Relaxed structures: Sc2H3P3O9

Biaxial strain was applied to Sc2H3P3O9 in the (0001) plane. Positive strain is tensile. The atoms and the rest of the lattice relaxed, so that the only stress is the imposed one.

Sc2H3P3O9 (P63/m), -1.5% biaxial strain in the (0001) plane, relaxed in PBE:
{"group": "P6_3/m", "cell": {"a": 8.415, "c": 7.827}, "sites": [["H", "6h", 0.0025, 0.1725, 0.75], ["O", "6h", 0.1404, 0.4977, 0.75], ["O", "12i", 0.1519, 0.7112, 0.0857], ["P", "6h", 0.0435, 0.6879, 0.25], ["Sc", "4f", "1/3", "2/3", 0.5456]]}

Sc2H3P3O9 (P63/m), -0.75% biaxial strain in the (0001) plane, relaxed in PBE:
{"group": "P6_3/m", "cell": {"a": 8.48, "c": 7.814}, "sites": [["H", "6h", 0.0009, 0.8255, 0.75], ["O", "6h", 0.1415, 0.6431, 0.75], ["O", "12i", 0.1499, 0.4436, 0.0855], ["P", "6h", 0.0425, 0.3581, 0.25], ["Sc", "4f", "1/3", "2/3", 0.5454]]}

Sc2H3P3O9 (P63/m), +0.75% biaxial strain in the (0001) plane, relaxed in PBE:
{"group": "P6_3/m", "cell": {"a": 8.608, "c": 7.789}, "sites": [["H", "6h", 0.0021, 0.8182, 0.25], ["O", "6h", 0.1432, 0.5001, 0.75], ["O", "12i", 0.1462, 0.6967, 0.0853], ["P", "6h", 0.0408, 0.6773, 0.25], ["Sc", "4f", "1/3", "2/3", 0.5449]]}

Sc2H3P3O9 (P63/m), +1.5% biaxial strain in the (0001) plane, relaxed in PBE:
{"group": "P6_3/m", "cell": {"a": 8.672, "c": 7.778}, "sites": [["H", "6h", 0.0035, 0.1887, 0.25], ["O", "6h", 0.1439, 0.6428, 0.75], ["O", "12i", 0.1446, 0.4526, 0.0852], ["P", "6h", 0.0401, 0.3664, 0.25], ["Sc", "4f", "1/3", "2/3", 0.5447]]}

Sc2H3P3O9 (P63/m), +1.5% biaxial strain in the (0001) plane, other dimensions held, relaxed in PBE:
{"group": "P6_3/m", "cell": {"a": 8.672, "c": 7.801}, "sites": [["H", "6h", 0.0042, 0.1894, 0.25], ["O", "6h", 0.1439, 0.6427, 0.75], ["O", "12i", 0.1447, 0.4532, 0.0855], ["P", "6h", 0.0403, 0.367, 0.25], ["Sc", "4f", "1/3", "2/3", 0.5448]]}
